Tetragonal HfZr4C4O from first principles

HfZr4C4O was derived from HfZr4C4N (I4/mmm; itself made from ZrC by substitution) by replacing N by O.

Method
r2SCAN: meta-GGA DFT (VASP), gave the structure
PBEsol: plane-wave DFT (VASP), relaxed for itself
SevenNet-l3i5: machine-learned potential, relaxed for itself
N12: plane-wave DFT (VASP), relaxed for itself

Computing times, on virtual CPUs of a shared Intel Xeon server
Method | k-points | One run
r2SCAN (VASP) | 9×9×9 | 3.8 min on 2 CPUs
PBEsol (VASP) | 9×9×9 | 3.9 min on 1 CPU
N12 (VASP) | 9×9×9 | 3.9 min on 1 CPU
SCAN (VASP) | 9×9×9 | 7 min on 2 CPUs
SevenNet-l3i5 | n/a | under 1 s on 1 CPU
One run is the wall time to compute the 10-atom cell from scratch, at fixed geometry with those k-points, plus any analysis of its bands, orbitals and charges, which differs between methods.

The formation energy's elemental references include diamond-cubic C. N12 is a nonseparable gradient functional of the Minnesota family, fitted to molecules and solids. The density of states is a broadened average over interpolated bands, and can be 20% or more from the value at the Fermi level itself.

Properties
Method | Formation energy (eV/atom) | Volume per atom (Å³) | Bulk modulus (GPa) | Density of states at E_F (states/eV per atom)
r2SCAN | −1.435 | 12.80 | n/a | 0.18
PBEsol | −1.310 | 12.49 | n/a | 0.19
SevenNet-l3i5 | −1.225 | 12.87 | 248 | n/a
N12 | −1.214 | 12.27 | n/a | 0.19

It has no band gap in r2SCAN.

Stability
At 0 K, SevenNet-l3i5 finds no imaginary vibration in a supercell of 40 atoms.

Structure
Tetragonal, I4/mmm (No. 139), with a = 3.307 Å, c = 23.405 Å
C 4e (0, 0, 0.3011), 4e (0, 0, 0.0954)
O 2b (0, 0, 1/2)
Zr 4e (0, 0, 0.2009), 4e (0, 0, 0.3971)
Hf 2a (0, 0, 0)